Relaxed structures from a DFT study of Hf on Mo's site in MoSe2 (P63/mmc)

They can include metastable forms and reference structures, such as a clean host or a free molecule. Learned potentials proposed many of the starting structures, and made any amorphous part.

A periodic cell (HfMo17Se36), relaxed in r2SCAN+rVV10:
54
Lattice="9.916 0 0 4.958 8.5875 0 0 0 13.0926" pbc="T T T"
Se 1.728 0.911 1.591
Se 8.193 0.917 1.58
Se 4.963 0.955 1.615
Se 3.304 3.819 1.624
Se 6.621 3.822 1.627
Se 9.916 3.907 1.591
Se 4.963 6.692 1.629
Se 8.278 6.688 1.607
Se 11.567 6.686 1.613
Mo 3.329 1.893 3.271
Mo 6.577 1.898 3.271
Hf 9.899 1.898 3.27
Mo 4.955 4.77 3.271
Mo 8.258 4.816 3.271
Mo 11.568 4.801 3.272
Mo 6.65 7.606 3.27
Mo 9.914 7.631 3.272
Mo 13.19 7.608 3.272
Se 4.963 0.955 4.928
Se 3.305 3.819 4.918
Se 6.621 3.821 4.915
Se 4.964 6.692 4.913
Se 8.277 6.687 4.935
Se 11.568 6.686 4.929
Se 1.726 0.911 4.95
Se 8.195 0.915 4.961
Se 9.915 3.906 4.951
Se 3.305 1.904 8.157
Se 6.611 1.905 8.157
Se 9.917 1.906 8.157
Se 4.958 4.768 8.158
Se 8.264 4.767 8.157
Se 11.569 4.769 8.156
Se 6.612 7.632 8.159
Se 9.918 7.632 8.158
Se 13.221 7.631 8.157
Mo 1.657 0.959 9.816
Mo 4.963 0.959 9.815
Mo 8.269 0.959 9.815
Mo 3.309 3.821 9.815
Mo 6.615 3.821 9.815
Mo 9.921 3.821 9.814
Mo 4.962 6.684 9.814
Mo 8.268 6.684 9.815
Mo 11.574 6.683 9.815
Se 3.304 1.909 11.473
Se 6.609 1.909 11.473
Se 9.915 1.91 11.473
Se 4.956 4.772 11.472
Se 8.263 4.772 11.471
Se 11.566 4.773 11.473
Se 6.609 7.636 11.473
Se 9.916 7.635 11.472
Se 13.219 7.635 11.473

A periodic cell (HfMo17Se36, atomic moments summing to 1.7 μB), relaxed in r2SCAN+rVV10:
54
Lattice="9.916 0 0 4.958 8.5875 0 0 0 13.0926" pbc="T T T"
Se 1.72 0.911 1.573
Se 8.198 0.917 1.583
Se 4.955 0.955 1.61
Se 3.315 3.824 1.623
Se 6.619 3.822 1.622
Se 9.912 3.899 1.571
Se 4.966 6.698 1.626
Se 8.283 6.686 1.6
Se 11.562 6.678 1.606
Mo 3.322 1.907 3.272
Mo 6.566 1.904 3.272
Hf 9.915 1.908 3.271
Mo 4.963 4.78 3.271
Mo 8.265 4.81 3.271
Mo 11.567 4.787 3.271
Mo 6.661 7.61 3.27
Mo 9.915 7.631 3.271
Mo 13.182 7.598 3.269
Se 4.954 0.954 4.932
Se 3.314 3.826 4.919
Se 6.62 3.822 4.92
Se 4.965 6.697 4.916
Se 8.282 6.687 4.942
Se 11.564 6.679 4.935
Se 1.72 0.911 4.968
Se 8.198 0.917 4.959
Se 9.913 3.898 4.971
Se 3.305 1.906 8.158
Se 6.61 1.906 8.158
Se 9.915 1.906 8.157
Se 4.957 4.769 8.157
Se 8.263 4.769 8.158
Se 11.568 4.769 8.157
Se 6.61 7.632 8.159
Se 9.915 7.632 8.159
Se 13.221 7.633 8.157
Mo 1.657 0.959 9.815
Mo 4.962 0.959 9.816
Mo 8.268 0.959 9.815
Mo 3.31 3.821 9.815
Mo 6.614 3.821 9.814
Mo 9.921 3.821 9.815
Mo 4.962 6.683 9.815
Mo 8.267 6.683 9.815
Mo 11.574 6.683 9.814
Se 3.303 1.909 11.473
Se 6.611 1.909 11.472
Se 9.914 1.908 11.473
Se 4.956 4.771 11.473
Se 8.262 4.771 11.471
Se 11.568 4.772 11.472
Se 6.609 7.634 11.472
Se 9.915 7.633 11.471
Se 13.219 7.634 11.472

A periodic cell (HfMo17Se36, charge +2), relaxed in r2SCAN+rVV10:
54
Lattice="9.916 0 0 4.958 8.5875 0 0 0 13.0926" pbc="T T T"
Se 1.714 0.899 1.54
Se 9.902 3.903 1.55
Se 8.289 6.685 1.549
Se 8.192 0.903 1.556
Se 4.949 0.958 1.58
Se 3.325 3.821 1.582
Se 6.625 3.813 1.588
Se 4.967 6.699 1.584
Se 11.554 6.661 1.573
Mo 3.307 1.917 3.229
Mo 6.558 1.897 3.242
Hf 9.926 1.896 3.24
Mo 4.97 4.781 3.233
Mo 8.257 4.832 3.237
Mo 11.572 4.769 3.232
Mo 6.669 7.588 3.224
Mo 9.908 7.626 3.232
Mo 13.177 7.586 3.219
Se 1.727 0.894 4.93
Se 8.185 0.91 4.915
Se 4.936 0.953 4.888
Se 3.317 3.832 4.885
Se 6.628 3.819 4.886
Se 9.902 3.901 4.927
Se 4.963 6.699 4.88
Se 8.284 6.696 4.917
Se 11.562 6.671 4.893
Se 3.308 1.907 8.177
Se 6.608 1.904 8.177
Se 9.915 1.905 8.176
Se 4.958 4.767 8.18
Se 8.264 4.768 8.176
Se 11.567 4.766 8.174
Se 6.61 7.629 8.178
Se 9.914 7.633 8.18
Se 13.223 7.632 8.175
Mo 1.658 0.958 9.831
Mo 4.962 0.961 9.835
Mo 8.269 0.959 9.83
Mo 3.311 3.821 9.832
Mo 6.617 3.819 9.832
Mo 9.921 3.822 9.831
Mo 4.963 6.686 9.834
Mo 8.268 6.683 9.832
Mo 11.575 6.681 9.829
Se 3.299 1.906 11.484
Se 6.612 1.907 11.483
Se 9.913 1.907 11.48
Se 4.955 4.772 11.48
Se 8.261 4.77 11.48
Se 11.568 4.772 11.48
Se 6.611 7.635 11.481
Se 9.915 7.63 11.478
Se 13.215 7.634 11.48

A periodic cell (HfMo17Se36, charge -2), relaxed in r2SCAN+rVV10:
54
Lattice="9.916 0 0 4.958 8.5875 0 0 0 13.0926" pbc="T T T"
Se 1.731 0.921 1.568
Se 8.216 0.928 1.575
Se 4.976 0.958 1.598
Se 3.311 3.82 1.633
Se 6.627 3.825 1.627
Se 9.926 3.904 1.567
Se 4.973 6.691 1.628
Se 8.283 6.692 1.617
Se 11.58 6.696 1.602
Mo 3.349 1.887 3.273
Mo 6.584 1.9 3.272
Hf 9.923 1.91 3.273
Mo 4.968 4.776 3.273
Mo 8.271 4.805 3.272
Mo 11.572 4.816 3.272
Mo 6.644 7.62 3.273
Mo 9.931 7.643 3.273
Mo 13.204 7.613 3.273
Se 4.977 0.957 4.947
Se 3.311 3.821 4.912
Se 6.628 3.825 4.917
Se 4.972 6.691 4.919
Se 8.283 6.691 4.928
Se 11.58 6.695 4.943
Se 1.732 0.921 4.976
Se 8.216 0.927 4.971
Se 9.927 3.902 4.976
Se 3.318 1.916 8.158
Se 6.623 1.916 8.158
Se 9.928 1.917 8.157
Se 4.97 4.778 8.155
Se 8.275 4.778 8.158
Se 11.581 4.778 8.157
Se 6.622 7.64 8.158
Se 9.928 7.641 8.158
Se 13.234 7.642 8.157
Mo 1.67 0.965 9.818
Mo 4.975 0.966 9.82
Mo 8.281 0.966 9.819
Mo 3.323 3.828 9.819
Mo 6.625 3.828 9.819
Mo 9.933 3.829 9.82
Mo 4.974 6.689 9.819
Mo 8.279 6.69 9.819
Mo 11.587 6.691 9.818
Se 3.317 1.915 11.481
Se 6.625 1.915 11.481
Se 9.929 1.915 11.481
Se 4.97 4.777 11.483
Se 8.274 4.777 11.48
Se 11.582 4.778 11.48
Se 6.622 7.64 11.48
Se 9.929 7.639 11.48
Se 13.234 7.641 11.48

A periodic cell (HfMo17Se36, charge -1, atomic moments summing to 0.9 μB), relaxed in r2SCAN+rVV10:
54
Lattice="9.916 0 0 4.958 8.5875 0 0 0 13.0926" pbc="T T T"
Se 1.735 0.915 1.584
Se 8.208 0.917 1.581
Se 4.972 0.953 1.61
Se 3.316 3.819 1.628
Se 6.634 3.819 1.629
Se 9.928 3.9 1.588
Se 4.975 6.689 1.629
Se 8.286 6.687 1.611
Se 11.578 6.686 1.609
Mo 3.346 1.894 3.274
Mo 6.585 1.894 3.275
Hf 9.918 1.895 3.276
Mo 4.969 4.769 3.274
Mo 8.273 4.81 3.275
Mo 11.579 4.803 3.275
Mo 6.654 7.608 3.274
Mo 9.926 7.631 3.274
Mo 13.203 7.605 3.274
Se 4.972 0.951 4.938
Se 3.316 3.818 4.92
Se 6.632 3.818 4.918
Se 4.975 6.687 4.918
Se 8.286 6.687 4.937
Se 11.579 6.685 4.938
Se 1.738 0.912 4.966
Se 8.209 0.914 4.968
Se 9.929 3.899 4.963
Se 3.305 1.908 8.153
Se 6.611 1.908 8.153
Se 9.915 1.908 8.153
Se 4.957 4.77 8.153
Se 8.263 4.77 8.154
Se 11.568 4.771 8.153
Se 6.61 7.633 8.154
Se 9.916 7.634 8.154
Se 13.221 7.634 8.153
Mo 1.657 0.959 9.813
Mo 4.962 0.96 9.813
Mo 8.268 0.959 9.813
Mo 3.31 3.821 9.813
Mo 6.614 3.821 9.813
Mo 9.921 3.822 9.813
Mo 4.962 6.683 9.813
Mo 8.267 6.684 9.813
Mo 11.574 6.683 9.813
Se 3.304 1.909 11.473
Se 6.61 1.908 11.473
Se 9.916 1.908 11.473
Se 4.957 4.771 11.473
Se 8.262 4.771 11.471
Se 11.568 4.771 11.473
Se 6.609 7.635 11.472
Se 9.916 7.634 11.472
Se 13.221 7.634 11.472

A periodic cell (HfMo17Se36, charge +1, atomic moments summing to 2.6 μB), relaxed in r2SCAN+rVV10:
54
Lattice="9.916 0 0 4.958 8.5875 0 0 0 13.0926" pbc="T T T"
Se 1.73 0.908 1.578
Se 4.971 0.947 1.587
Se 8.199 0.916 1.576
Se 3.294 3.812 1.63
Se 6.618 3.819 1.624
Se 9.918 3.914 1.581
Se 4.964 6.686 1.62
Se 8.281 6.686 1.585
Se 11.56 6.696 1.587
Mo 3.363 1.875 3.269
Mo 6.561 1.894 3.278
Hf 9.909 1.904 3.271
Mo 4.953 4.767 3.271
Mo 8.244 4.831 3.274
Mo 11.568 4.839 3.272
Mo 6.652 7.586 3.268
Mo 9.915 7.636 3.271
Mo 13.185 7.598 3.264
Se 3.293 3.814 4.911
Se 6.619 3.821 4.921
Se 4.961 6.686 4.918
Se 1.734 0.91 4.96
Se 4.965 0.944 4.956
Se 8.197 0.919 4.965
Se 9.914 3.912 4.964
Se 8.277 6.695 4.957
Se 11.566 6.699 4.954
Se 3.305 1.908 8.161
Se 6.609 1.907 8.161
Se 9.915 1.907 8.159
Se 4.957 4.77 8.16
Se 8.263 4.77 8.16
Se 11.566 4.769 8.16
Se 6.608 7.632 8.161
Se 9.914 7.633 8.163
Se 13.222 7.634 8.16
Mo 1.657 0.959 9.815
Mo 4.963 0.96 9.816
Mo 8.269 0.959 9.815
Mo 3.31 3.821 9.815
Mo 6.615 3.822 9.814
Mo 9.921 3.821 9.815
Mo 4.963 6.683 9.816
Mo 8.266 6.683 9.815
Mo 11.575 6.684 9.814
Se 3.303 1.907 11.47
Se 6.612 1.909 11.47
Se 9.915 1.907 11.471
Se 4.956 4.77 11.47
Se 8.261 4.769 11.469
Se 11.569 4.771 11.469
Se 6.61 7.633 11.47
Se 9.915 7.631 11.467
Se 13.22 7.633 11.469

A periodic cell (HfMo37Se76, charge +1, atomic moments summing to 2.6 μB), relaxed in r2SCAN+rVV10:
114
Lattice="-11.5687 -8.5875 0 -13.2214 5.725 0 -6.6107 0 -13.0926" pbc="T T T"
Se -16.44 -7.678 -11.498
Se -24.777 -4.775 -11.478
Se -21.48 -4.769 -11.467
Se -14.884 -4.777 -11.454
Se -18.174 -4.671 -11.49
Se -26.392 -1.926 -11.497
Se -23.124 -1.907 -11.48
Se -19.835 -1.866 -11.482
Se -16.516 -1.855 -11.495
Se -13.228 -1.915 -11.481
Se -9.943 -1.931 -11.477
Se -24.795 0.947 -11.484
Se -11.6 0.945 -11.479
Se -8.347 0.907 -11.503
Se -21.491 0.964 -11.482
Se -18.182 0.972 -11.475
Se -14.871 0.959 -11.482
Se -19.833 3.821 -11.471
Se -16.498 3.797 -11.488
Hf -18.181 -6.689 -9.818
Mo -14.777 -6.724 -9.821
Mo -26.431 -3.819 -9.819
Mo -23.132 -3.813 -9.817
Mo -13.217 -3.819 -9.819
Mo -19.859 -3.744 -9.816
Mo -16.517 -3.712 -9.82
Mo -24.773 -0.955 -9.819
Mo -11.582 -0.957 -9.816
Mo -8.305 -0.991 -9.816
Mo -21.487 -0.933 -9.818
Mo -18.17 -0.937 -9.819
Mo -14.865 -0.94 -9.818
Mo -23.151 1.893 -9.818
Mo -19.842 1.918 -9.818
Mo -16.516 1.907 -9.819
Mo -13.231 1.91 -9.816
Mo -9.969 1.894 -9.814
Mo -18.136 4.71 -9.82
Se -21.48 -4.767 -8.165
Se -14.885 -4.779 -8.184
Se -11.576 -4.779 -8.153
Se -23.126 -1.906 -8.156
Se -19.836 -1.864 -8.154
Se -13.23 -1.916 -8.155
Se -9.942 -1.933 -8.157
Se -11.6 0.945 -8.153
Se -21.492 0.964 -8.154
Se -18.183 0.971 -8.161
Se -14.873 0.957 -8.153
Se -19.832 3.82 -8.166
Se -13.211 3.814 -8.157
Se -16.436 -7.68 -8.142
Se -18.174 -4.671 -8.145
Se -26.393 -1.927 -8.141
Se -16.517 -1.857 -8.142
Se -8.342 0.908 -8.13
Se -16.499 3.798 -8.149
Se -18.178 -6.678 -4.932
Se -14.873 -6.677 -4.93
Se -11.567 -6.679 -4.929
Se -23.136 -3.816 -4.931
Se -19.831 -3.816 -4.929
Se -16.525 -3.815 -4.93
Se -13.221 -3.816 -4.931
Se -9.915 -3.816 -4.93
Se -21.484 -0.954 -4.93
Se -18.178 -0.952 -4.929
Se -14.873 -0.953 -4.929
Se -11.568 -0.953 -4.929
Se -8.262 -0.954 -4.93
Se -4.958 -0.954 -4.93
Se -19.831 1.909 -4.931
Se -16.526 1.909 -4.93
Se -13.221 1.909 -4.93
Se -9.915 1.91 -4.93
Se -14.873 4.772 -4.93
Mo -13.222 -7.633 -3.272
Mo -21.486 -4.771 -3.272
Mo -18.179 -4.771 -3.273
Mo -14.874 -4.77 -3.272
Mo -11.569 -4.771 -3.272
Mo -8.262 -4.771 -3.274
Mo -23.137 -1.909 -3.272
Mo -19.831 -1.908 -3.272
Mo -16.526 -1.908 -3.271
Mo -13.222 -1.909 -3.273
Mo -9.916 -1.908 -3.273
Mo -6.611 -1.909 -3.272
Mo -18.18 0.955 -3.272
Mo -14.874 0.955 -3.272
Mo -11.569 0.955 -3.273
Mo -8.262 0.954 -3.274
Mo -4.958 0.954 -3.274
Mo -16.526 3.817 -3.273
Mo -13.221 3.816 -3.274
Se -14.873 -6.677 -1.616
Se -11.568 -6.678 -1.614
Se -23.138 -3.816 -1.615
Se -19.831 -3.816 -1.616
Se -16.526 -3.816 -1.614
Se -13.221 -3.816 -1.615
Se -9.914 -3.816 -1.616
Se -6.611 -3.816 -1.614
Se -21.484 -0.953 -1.616
Se -18.178 -0.953 -1.615
Se -14.873 -0.953 -1.614
Se -11.568 -0.953 -1.616
Se -8.262 -0.953 -1.616
Se -4.957 -0.953 -1.616
Se -16.526 1.91 -1.615
Se -13.221 1.91 -1.614
Se -9.915 1.909 -1.616
Se -6.61 1.909 -1.616
Se -14.873 4.771 -1.615

A periodic cell (HfMo37Se76), relaxed in r2SCAN+rVV10:
114
Lattice="-11.5687 -8.5875 0 -13.2214 5.725 0 -6.6107 0 -13.0926" pbc="T T T"
Se -16.441 -7.679 -11.495
Se -24.769 -4.774 -11.479
Se -21.469 -4.775 -11.466
Se -14.885 -4.778 -11.465
Se -18.178 -4.671 -11.493
Se -26.399 -1.922 -11.477
Se -23.121 -1.909 -11.477
Se -19.839 -1.86 -11.477
Se -16.518 -1.866 -11.478
Se -13.234 -1.92 -11.48
Se -9.95 -1.936 -11.48
Se -24.8 0.944 -11.478
Se -11.607 0.941 -11.478
Se -8.345 0.907 -11.495
Se -21.49 0.972 -11.478
Se -18.183 0.974 -11.478
Se -14.872 0.955 -11.484
Se -19.832 3.833 -11.466
Se -16.493 3.792 -11.476
Hf -18.175 -6.681 -9.818
Mo -14.814 -6.7 -9.817
Mo -26.417 -3.828 -9.818
Mo -23.117 -3.822 -9.818
Mo -16.516 -3.752 -9.817
Mo -13.233 -3.827 -9.817
Mo -19.84 -3.749 -9.817
Mo -24.768 -0.958 -9.817
Mo -11.591 -0.968 -9.819
Mo -8.314 -0.993 -9.82
Mo -21.49 -0.929 -9.818
Mo -18.178 -0.927 -9.818
Mo -14.866 -0.939 -9.818
Mo -23.155 1.896 -9.818
Mo -19.835 1.929 -9.818
Mo -16.515 1.896 -9.818
Mo -13.236 1.909 -9.819
Mo -9.974 1.887 -9.819
Mo -18.131 4.733 -9.818
Se -21.47 -4.777 -8.171
Se -14.884 -4.778 -8.17
Se -11.578 -4.78 -8.157
Se -26.399 -1.922 -8.158
Se -23.121 -1.909 -8.158
Se -19.839 -1.86 -8.158
Se -16.518 -1.866 -8.157
Se -13.234 -1.92 -8.156
Se -9.95 -1.935 -8.158
Se -11.608 0.94 -8.159
Se -21.49 0.972 -8.159
Se -18.183 0.975 -8.159
Se -14.872 0.955 -8.152
Se -19.833 3.833 -8.171
Se -16.494 3.792 -8.16
Se -13.201 3.813 -8.157
Se -16.443 -7.68 -8.14
Se -18.179 -4.673 -8.143
Se -8.348 0.906 -8.143
Se -18.179 -6.679 -4.935
Se -14.872 -6.679 -4.932
Se -11.568 -6.678 -4.93
Se -23.136 -3.815 -4.931
Se -19.831 -3.816 -4.933
Se -16.526 -3.816 -4.932
Se -13.221 -3.817 -4.93
Se -9.916 -3.816 -4.931
Se -21.484 -0.953 -4.931
Se -18.178 -0.955 -4.933
Se -14.872 -0.954 -4.931
Se -11.568 -0.953 -4.931
Se -8.263 -0.953 -4.933
Se -4.957 -0.954 -4.934
Se -19.831 1.91 -4.933
Se -16.525 1.909 -4.932
Se -13.22 1.91 -4.93
Se -9.917 1.909 -4.933
Se -14.873 4.772 -4.931
Mo -13.221 -7.633 -3.271
Mo -21.484 -4.769 -3.273
Mo -18.178 -4.77 -3.273
Mo -14.874 -4.771 -3.272
Mo -11.568 -4.77 -3.27
Mo -8.262 -4.77 -3.273
Mo -23.136 -1.907 -3.271
Mo -19.831 -1.908 -3.273
Mo -16.526 -1.909 -3.273
Mo -13.221 -1.908 -3.272
Mo -9.915 -1.908 -3.272
Mo -6.61 -1.908 -3.274
Mo -18.179 0.955 -3.275
Mo -14.874 0.954 -3.272
Mo -11.569 0.955 -3.27
Mo -8.263 0.956 -3.274
Mo -4.957 0.954 -3.274
Mo -16.526 3.817 -3.273
Mo -13.221 3.818 -3.272
Se -14.875 -6.68 -1.613
Se -11.569 -6.679 -1.61
Se -23.137 -3.816 -1.612
Se -19.833 -3.816 -1.614
Se -16.526 -3.818 -1.613
Se -13.222 -3.817 -1.611
Se -9.915 -3.817 -1.612
Se -6.611 -3.817 -1.614
Se -21.484 -0.953 -1.612
Se -18.179 -0.954 -1.614
Se -14.875 -0.955 -1.613
Se -11.569 -0.955 -1.612
Se -8.263 -0.954 -1.615
Se -4.958 -0.954 -1.614
Se -16.528 1.908 -1.614
Se -13.223 1.91 -1.612
Se -9.916 1.91 -1.614
Se -6.611 1.908 -1.615
Se -14.876 4.771 -1.612

A periodic cell (HfMo37Se76, charge -2), relaxed in r2SCAN+rVV10:
114
Lattice="-11.5687 -8.5875 0 -13.2214 5.725 0 -6.6107 0 -13.0926" pbc="T T T"
Se -16.458 -7.675 -11.516
Se -24.78 -4.777 -11.479
Se -21.478 -4.776 -11.469
Se -14.884 -4.778 -11.469
Se -18.181 -4.691 -11.516
Se -26.418 -1.921 -11.483
Se -23.126 -1.911 -11.479
Se -19.838 -1.882 -11.483
Se -16.526 -1.884 -11.483
Se -13.233 -1.918 -11.478
Se -9.94 -1.927 -11.483
Se -24.8 0.942 -11.479
Se -11.594 0.943 -11.483
Se -8.335 0.912 -11.515
Se -21.492 0.964 -11.479
Se -18.183 0.965 -11.478
Se -14.876 0.953 -11.484
Se -19.835 3.824 -11.469
Se -16.508 3.8 -11.483
Hf -18.181 -6.681 -9.82
Mo -14.828 -6.694 -9.82
Mo -26.43 -3.827 -9.82
Mo -23.132 -3.819 -9.82
Mo -19.847 -3.771 -9.82
Mo -16.516 -3.772 -9.819
Mo -13.228 -3.825 -9.819
Mo -24.778 -0.967 -9.82
Mo -11.586 -0.965 -9.819
Mo -8.299 -0.991 -9.819
Mo -21.484 -0.938 -9.82
Mo -18.181 -0.938 -9.82
Mo -14.878 -0.945 -9.819
Mo -23.155 1.9 -9.819
Mo -19.837 1.914 -9.819
Mo -16.518 1.903 -9.82
Mo -13.233 1.9 -9.819
Mo -9.965 1.896 -9.82
Mo -18.148 4.735 -9.819
Se -21.478 -4.776 -8.17
Se -14.884 -4.778 -8.17
Se -11.578 -4.783 -8.16
Se -26.418 -1.921 -8.156
Se -23.126 -1.911 -8.16
Se -19.838 -1.882 -8.156
Se -16.526 -1.884 -8.156
Se -13.234 -1.918 -8.161
Se -9.94 -1.927 -8.156
Se -11.594 0.943 -8.156
Se -21.492 0.964 -8.16
Se -18.182 0.965 -8.161
Se -14.876 0.952 -8.155
Se -19.835 3.824 -8.17
Se -16.508 3.8 -8.156
Se -13.212 3.81 -8.161
Se -16.459 -7.675 -8.123
Se -18.182 -4.691 -8.123
Se -8.335 0.912 -8.124
Se -18.178 -6.679 -4.939
Se -14.872 -6.678 -4.934
Se -11.568 -6.679 -4.93
Se -23.137 -3.815 -4.933
Se -19.833 -3.816 -4.935
Se -16.525 -3.816 -4.935
Se -13.22 -3.817 -4.933
Se -9.916 -3.817 -4.933
Se -21.485 -0.954 -4.932
Se -18.179 -0.954 -4.934
Se -14.873 -0.954 -4.933
Se -11.568 -0.954 -4.933
Se -8.262 -0.955 -4.935
Se -4.958 -0.955 -4.935
Se -19.831 1.909 -4.935
Se -16.527 1.909 -4.933
Se -13.221 1.909 -4.933
Se -9.916 1.911 -4.934
Se -14.873 4.772 -4.933
Mo -13.221 -7.633 -3.271
Mo -21.485 -4.77 -3.272
Mo -18.179 -4.77 -3.276
Mo -14.873 -4.77 -3.273
Mo -11.568 -4.77 -3.27
Mo -8.262 -4.77 -3.273
Mo -23.137 -1.908 -3.27
Mo -19.832 -1.908 -3.273
Mo -16.526 -1.909 -3.274
Mo -13.22 -1.908 -3.272
Mo -9.915 -1.908 -3.273
Mo -6.61 -1.909 -3.273
Mo -18.179 0.955 -3.273
Mo -14.873 0.955 -3.273
Mo -11.568 0.955 -3.274
Mo -8.263 0.955 -3.277
Mo -4.957 0.955 -3.276
Mo -16.526 3.817 -3.273
Mo -13.221 3.817 -3.273
Se -14.875 -6.678 -1.613
Se -11.568 -6.679 -1.607
Se -23.138 -3.817 -1.611
Se -19.831 -3.817 -1.613
Se -16.527 -3.817 -1.613
Se -13.222 -3.816 -1.611
Se -9.914 -3.816 -1.611
Se -6.61 -3.816 -1.612
Se -21.483 -0.953 -1.611
Se -18.179 -0.954 -1.613
Se -14.874 -0.954 -1.613
Se -11.568 -0.954 -1.613
Se -8.262 -0.953 -1.614
Se -4.957 -0.953 -1.613
Se -16.526 1.909 -1.613
Se -13.221 1.909 -1.612
Se -9.915 1.908 -1.614
Se -6.61 1.909 -1.616
Se -14.873 4.771 -1.612

A periodic cell (HfMo37Se76, charge -1, atomic moments summing to 0.9 μB), relaxed in r2SCAN+rVV10:
114
Lattice="-11.5687 -8.5875 0 -13.2214 5.725 0 -6.6107 0 -13.0926" pbc="T T T"
Se -16.435 -7.68 -11.499
Se -24.763 -4.776 -11.475
Se -21.462 -4.775 -11.464
Se -14.872 -4.778 -11.464
Se -18.168 -4.678 -11.497
Se -26.394 -1.922 -11.478
Se -23.11 -1.909 -11.476
Se -19.826 -1.868 -11.479
Se -16.51 -1.872 -11.478
Se -13.221 -1.919 -11.475
Se -9.934 -1.932 -11.478
Se -24.787 0.943 -11.476
Se -11.59 0.941 -11.478
Se -8.333 0.908 -11.5
Se -21.479 0.969 -11.476
Se -18.17 0.971 -11.476
Se -14.862 0.954 -11.481
Se -19.822 3.828 -11.465
Se -16.487 3.795 -11.478
Hf -18.17 -6.683 -9.815
Mo -14.806 -6.699 -9.815
Mo -26.411 -3.827 -9.815
Mo -23.114 -3.819 -9.815
Mo -19.832 -3.758 -9.815
Mo -16.504 -3.76 -9.815
Mo -13.219 -3.827 -9.815
Mo -24.76 -0.963 -9.815
Mo -11.576 -0.966 -9.815
Mo -8.294 -0.993 -9.815
Mo -21.473 -0.933 -9.815
Mo -18.168 -0.931 -9.815
Mo -14.86 -0.942 -9.815
Mo -23.144 1.898 -9.815
Mo -19.824 1.92 -9.815
Mo -16.504 1.9 -9.815
Mo -13.222 1.904 -9.815
Mo -9.96 1.892 -9.815
Mo -18.126 4.732 -9.815
Se -21.462 -4.775 -8.166
Se -14.872 -4.778 -8.166
Se -11.566 -4.783 -8.155
Se -26.393 -1.922 -8.152
Se -23.11 -1.909 -8.155
Se -19.826 -1.868 -8.152
Se -16.51 -1.872 -8.152
Se -13.221 -1.919 -8.155
Se -9.934 -1.933 -8.153
Se -11.59 0.941 -8.152
Se -21.479 0.969 -8.155
Se -18.17 0.971 -8.155
Se -19.822 3.827 -8.165
Se -16.487 3.794 -8.152
Se -13.194 3.812 -8.155
Se -16.435 -7.68 -8.131
Se -18.168 -4.678 -8.132
Se -8.333 0.908 -8.13
Se -14.862 0.954 -8.149
Se -18.179 -6.679 -4.936
Se -14.872 -6.679 -4.931
Se -11.568 -6.679 -4.928
Se -23.137 -3.815 -4.93
Se -19.832 -3.816 -4.932
Se -16.525 -3.816 -4.932
Se -13.22 -3.817 -4.93
Se -9.916 -3.817 -4.93
Se -21.485 -0.954 -4.93
Se -18.179 -0.954 -4.932
Se -14.873 -0.954 -4.93
Se -11.568 -0.954 -4.931
Se -8.263 -0.955 -4.933
Se -4.957 -0.955 -4.932
Se -19.832 1.909 -4.932
Se -16.527 1.909 -4.931
Se -13.221 1.909 -4.93
Se -9.917 1.909 -4.932
Se -14.874 4.772 -4.93
Mo -13.221 -7.633 -3.269
Mo -21.484 -4.77 -3.271
Mo -18.179 -4.77 -3.274
Mo -14.873 -4.77 -3.271
Mo -11.568 -4.77 -3.268
Mo -8.263 -4.77 -3.271
Mo -23.136 -1.908 -3.268
Mo -19.831 -1.908 -3.271
Mo -16.526 -1.908 -3.272
Mo -13.22 -1.908 -3.271
Mo -9.915 -1.908 -3.271
Mo -6.61 -1.908 -3.272
Mo -18.179 0.955 -3.272
Mo -14.873 0.955 -3.271
Mo -11.568 0.955 -3.271
Mo -8.263 0.955 -3.275
Mo -4.957 0.955 -3.274
Mo -16.526 3.817 -3.271
Mo -13.221 3.818 -3.271
Se -14.875 -6.679 -1.611
Se -11.568 -6.679 -1.607
Se -23.137 -3.817 -1.61
Se -19.831 -3.817 -1.612
Se -16.526 -3.817 -1.612
Se -13.222 -3.816 -1.61
Se -9.915 -3.816 -1.61
Se -6.61 -3.817 -1.611
Se -21.483 -0.953 -1.61
Se -18.179 -0.954 -1.612
Se -14.874 -0.954 -1.612
Se -11.568 -0.954 -1.611
Se -8.262 -0.953 -1.613
Se -4.957 -0.953 -1.612
Se -16.527 1.909 -1.612
Se -13.221 1.909 -1.611
Se -9.915 1.908 -1.613
Se -6.61 1.909 -1.615
Se -14.874 4.771 -1.61

A periodic cell (HfMo17Se36, charge +1, net moment 3 μB), relaxed in HSE06:
54
Lattice="9.916 0 0 4.958 8.5875 0 0 0 13.0926" pbc="T T T"
Se 1.741 0.903 1.593
Se 4.967 0.938 1.597
Se 8.189 0.911 1.599
Se 9.917 3.925 1.595
Se 4.96 6.689 1.647
Se 8.284 6.691 1.598
Se 11.554 6.696 1.597
Se 3.293 3.81 1.654
Se 6.619 3.814 1.651
Mo 3.377 1.868 3.27
Mo 6.542 1.878 3.275
Hf 9.917 1.91 3.27
Mo 4.955 4.768 3.271
Mo 8.248 4.849 3.273
Mo 11.57 4.855 3.271
Mo 6.668 7.581 3.268
Mo 9.918 7.637 3.271
Mo 13.162 7.588 3.266
Se 1.742 0.904 4.945
Se 4.963 0.937 4.945
Se 8.188 0.913 4.942
Se 3.291 3.812 4.887
Se 6.621 3.815 4.893
Se 9.915 3.924 4.948
Se 4.958 6.688 4.891
Se 8.28 6.696 4.943
Se 11.557 6.699 4.944
Se 3.307 1.908 8.182
Se 6.61 1.907 8.182
Se 9.917 1.907 8.181
Se 4.959 4.769 8.181
Se 8.264 4.771 8.181
Se 11.569 4.769 8.181
Se 6.611 7.632 8.182
Se 9.916 7.634 8.183
Se 13.223 7.634 8.182
Mo 1.657 0.958 9.815
Mo 4.962 0.959 9.817
Mo 8.269 0.959 9.815
Mo 3.31 3.821 9.815
Mo 6.615 3.821 9.815
Mo 9.92 3.821 9.815
Mo 4.962 6.683 9.816
Mo 8.267 6.683 9.815
Mo 11.573 6.683 9.814
Se 3.304 1.91 11.45
Se 6.612 1.91 11.449
Se 9.916 1.91 11.45
Se 4.957 4.772 11.449
Se 8.262 4.772 11.448
Se 11.569 4.773 11.448
Se 6.611 7.634 11.449
Se 9.916 7.633 11.448
Se 13.22 7.634 11.448
